ZrTiFe2Ir2Ga2 (I222)

This crystal was modelled from ZrTiFe2Ir2Al2 (P-4m2) by replacing Al by Ga, then rearranging the Ga and Zr atoms into a pattern of space group I222.

Method
We optimised the atoms and lattice with plane-wave r2SCAN in VASP, keeping the symmetry. We then ran the hybrid HSE06 (VASP) on the result. For comparison we relaxed it with PBEsol (VASP).

Computing times, on virtual CPUs of a shared Intel Xeon server
Method | k-points | One run
r2SCAN (VASP) | 5×5×5 | not given
r2SCAN (GPAW) | 5×5×5 | 19 min on 8 CPUs
PBEsol (VASP) | 5×5×5 | not given
MS2 (VASP) | 5×5×5 | not given
MS-B86bl (VASP) | 5×5×5 | not given
HSE06 (VASP) | 3×3×3 | not given
One run is the wall time to compute the 16-atom cell from scratch, at fixed geometry with those k-points, plus any analysis of its bands, orbitals and charges, which differs between methods.

The properties listed below are for a state with no moment on Fe. Spin-orbit coupling is left out of the properties listed below, though the crystal holds Ir. The density of states is a broadened average over interpolated bands, and can be 20% or more from the value at the Fermi level itself.

Structure
The crystal is orthorhombic (I222). Its primitive cell in POSCAR format:
ZrTiFe2Ir2Ga2
1.0
-4.2229 4.2229 0
-4.3558 -4.3558 0
4.2894 0.0664 6.1184
Ga Zr Ti Fe Ir
4 2 2 4 4
Direct
0 0.5 0
0.2563 0.2563 0.5126
0.7437 0.7437 0.4874
0 0 0
0.5 0 0
0.5 0.5 0
0.2469 0.7469 0.4938
0.7531 0.2531 0.5062
0.3707 0.884 0.256
0.8853 0.372 0.256
0.1147 0.116 0.744
0.6293 0.628 0.744
0.6302 0.1158 0.7425
0.1122 0.6267 0.7425
0.8878 0.8842 0.2575
0.3698 0.3733 0.2575

Properties
Method | Band gap (eV) | Formation energy (eV/atom) | Volume per atom (Å³) | Density of states within 0.4 eV of E_F (states/eV per atom)
r2SCAN | 0.03 | −0.466 | 14.07 | n/a
HSE06 | 0.58 | n/a | n/a | n/a
PBEsol | 0.00 | −0.542 | 13.82 | 0.41

The r2SCAN gap is so narrow that the bands may be crossed or inverted.

Stability
At 0 K, the machine-learned potential PET-OMat-S finds no imaginary vibration in a supercell of 64 atoms. In r2SCAN another ordering, of space group P-4m2, lies 92 meV/atom lower.